Relaxed structures: Co3CuS8

In Co3CuS8, one Co atom in 6 was replaced by Ni or Ir. All runs used one cell of 24 atoms, in which the atoms and the lattice relaxed.

Ni substituting for Co in Co3CuS8 (R-3), 1 in 6, spin-polarized, relaxed in PBEsol:
24
Lattice="0.0007 -4.4853 -6.3042 3.8821 -2.2591 6.3155 -3.8681 -2.2502 6.3101" pbc="T T T"
Ni 0 -2.243 -3.152
S 0.005 -4.547 -2.684
S 0.007 -4.502 -0.478
Co -1.934 -3.368 0.003
Co 1.941 -3.372 0.006
Cu 0 0 0
S -2.759 -5.05 1.236
S 1.863 -6.621 1.275
S 0.921 -1.814 1.27
S -1.101 -6.191 1.88
S 1.984 -4.601 1.874
S -0.921 -2.695 1.89
Cu 0.007 -4.497 3.161
Co -1.934 -1.125 3.155
Co 1.941 -1.13 3.158
S 0.936 -6.3 4.431
S -1.969 -4.394 4.447
S 1.116 -2.804 4.441
S -1.848 -2.374 5.046
S -0.907 -7.181 5.051
S 2.774 -3.945 5.085
Co 0.007 -2.255 6.313
S 0.008 -4.493 6.799
S 0.009 -4.447 9.005

Ir substituting for Co in Co3CuS8 (R-3), 1 in 6, spin-polarized, relaxed in PBEsol:
24
Lattice="0.0012 -4.5045 -6.3629 3.8929 -2.238 6.352 -3.9011 -2.2413 6.3559" pbc="T T T"
Ir 0.001 -2.252 -3.181
S -0.005 -4.553 -2.687
S 0 -4.496 -0.465
Co -1.95 -3.373 -0.004
Co 1.947 -3.371 -0.005
Cu 0 0 0
S -2.757 -5.064 1.212
S 1.865 -6.657 1.259
S 0.909 -1.811 1.28
S -1.088 -6.207 1.89
S 1.96 -4.604 1.852
S -0.921 -2.691 1.893
Cu -0.003 -4.492 3.172
Co -1.951 -1.121 3.178
Co 1.946 -1.119 3.176
S 0.914 -6.293 4.452
S -1.966 -4.38 4.493
S 1.081 -2.777 4.455
S -0.916 -7.173 5.065
S 2.75 -3.92 5.133
S -1.871 -2.326 5.086
Co -0.004 -2.24 6.354
S -0.007 -4.487 6.81
S -0.002 -4.431 9.032
